Mn3Co2IrSi6 (C2/m)

Mn3Co2IrSi6 was derived from MnCoSi2 (P4/mmm) by replacing 33.3% of the Co by Ir in an ordered pattern.

How was it computed?
Our DFT code relaxed the cell in r2SCAN, with our DFT code's soft PAW datasets, plane waves to 500 eV, Gaussian smearing of 0.1 eV. A copy was also relaxed with the hybrid HSE06 (our DFT code) and PBEsol (our DFT code).

Computing times, on virtual CPUs of a shared AMD EPYC server
Method | k-points | One run
r2SCAN (our DFT code) | 7×7×5 | 96 s on 1 CPU
r2SCAN (VASP) | 7×7×5 | not given
PBEsol (our DFT code) | 7×7×5 | 64 s on 1 CPU
r2SCAN+rVV10 (VASP) | 7×7×5 | not given
HSE06 (our DFT code) | 7×7×5 | 53 s on 6 CPUs
One run is the wall time to compute the 12-atom cell from scratch, at fixed geometry with those k-points, plus any analysis of its bands, orbitals and charges, which differs between methods.

The properties listed below are for a state with no moment on Co or Mn. The formation energy's elemental references include antiferromagnetic fcc Mn. HSE06 tends to make a metal's bands too wide and its moments too large, so a GGA is often nearer to measurement. The density of states is a broadened average over interpolated bands, and can be 20% or more from the value at the Fermi level itself.

Where are the atoms?
The crystal is monoclinic (C2/m). Its primitive cell in extended XYZ format, in Å:
12
Lattice="3.931 0.0089 2.85 0.0089 3.931 2.85 -3.9048 -3.9048 2.8022" pbc="T T T"
Si 3.852 1.978 4.304
Si 0.099 1.974 4.23
Si 0.019 -1.942 4.243
Si 1.978 3.852 4.304
Si 1.974 0.099 4.23
Si -1.942 0.019 4.243
Mn 3.92 3.92 5.706
Mn 0.032 0.032 2.828
Mn 0.023 0.023 5.668
Ir -1.947 -1.947 2.818
Co -1.926 -1.926 5.608
Co 1.973 1.973 5.729

What is known of its stability?
At 0 K, PBEsol finds no imaginary vibration at the zone centre. Its r2SCAN energy of mixing from MnCoSi2 and MnIrSi2 in the P4/mmm structure is +15 meV/atom.

What does the calculation predict?
Formation energy (eV/atom): r2SCAN gives −0.316, HSE06 gives −0.022, PBEsol gives −0.553
Volume per atom (Å³): r2SCAN gives 10.88, HSE06 gives 10.75, PBEsol gives 10.92
Bulk modulus (GPa): r2SCAN gives 256, HSE06 gives 261, PBEsol gives 247
Density of states within 0.4 eV of E_F (states/eV per atom): r2SCAN gives 0.29, HSE06 gives 0.14, PBEsol gives 0.42

It has no band gap in r2SCAN, and the states at the Fermi level are mainly Mn d and Co d. It has none in HSE06 either.